Relaxed structures: Na2TaNbO6

Superlattices of Na2TaNbO6 and K2TaNbO6 were built with (0001) interfaces. Each has n planes of Na and then n of K, and n was varied. Each stands free: its atoms and lattice relaxed, so the two kinds of layer share one in-plane lattice. The two pure crystals are given unstrained, in the same structure.

Na2TaNbO6 (R3), relaxed in BLYP (SIESTA):
{"group": "R3", "cell": {"a": 5.593, "c": 13.973}, "sites": [["Na", "3a", 0, 0, 0.2594], ["Na", "3a", 0, 0, 0.7585], ["Nb", "3a", 0, 0, 0.5004], ["O", "9b", 0.1058, 0.3355, 0.0707], ["O", "9b", 0.1074, 0.7712, 0.571], ["Ta", "3a", 0, 0, 0.0003]]}

KNaTaNbO6 (R3), 1 + 1 superlattice, relaxed in PBE (VASP):
{"group": "R3", "cell": {"a": 5.669, "c": 13.945}, "sites": [["K", "3a", 0, 0, 0.2466], ["Na", "3a", 0, 0, 0.7576], ["Nb", "3a", 0, 0, 0.5008], ["O", "9b", 0, 0.4959, 0.7404], ["O", "9b", 0.1653, 0.8305, 0.5723], ["Ta", "3a", 0, 0, 0.0006]]}

KNaTaNbO6 (R3), 1 + 1 superlattice, relaxed in BLYP (SIESTA):
{"group": "R3", "cell": {"a": 5.719, "c": 14.085}, "sites": [["K", "3a", 0, 0, 0.247], ["Na", "3a", 0, 0, 0.7584], ["Nb", "3a", 0, 0, 0.501], ["O", "9b", 0.0011, 0.5053, 0.7399], ["O", "9b", 0.1653, 0.3356, 0.5721], ["Ta", "3a", 0, 0, 0.0011]]}

KNaTaNbO6 (R3), 2 + 2 superlattice, relaxed in PBE (VASP):
{"group": "R3", "cell": {"a": 5.669, "c": 27.854}, "sites": [["K", "3a", 0, 0, 0.123], ["K", "3a", 0, 0, 0.8732], ["Na", "3a", 0, 0, 0.3783], ["Na", "3a", 0, 0, 0.629], ["Nb", "3a", 0, 0, 0.2512], ["Nb", "3a", 0, 0, 0.7497], ["O", "9b", 0.0017, 0.4953, 0.1191], ["O", "9b", 0.0026, 0.5168, 0.3692], ["O", "9b", 0.1517, 0.3344, 0.9539], ["O", "9b", 0.1612, 0.8273, 0.2039], ["Ta", "3a", 0, 0, 0.5007], ["Ta", "3a", 0, 0, 0.9998]]}

K2TaNbO6 (R3m), relaxed in BLYP (SIESTA):
{"group": "R3m", "cell": {"a": 5.771, "c": 14.185}, "sites": [["K", "3a", 0, 0, 0.248], ["K", "3a", 0, 0, 0.7479], ["Nb", "3a", 0, 0, 0.5031], ["O", "9b", 0.0018, 0.5009, 0.2404], ["O", "9b", 0.0028, 0.5014, 0.7401], ["Ta", "3a", 0, 0, 0.0029]]}
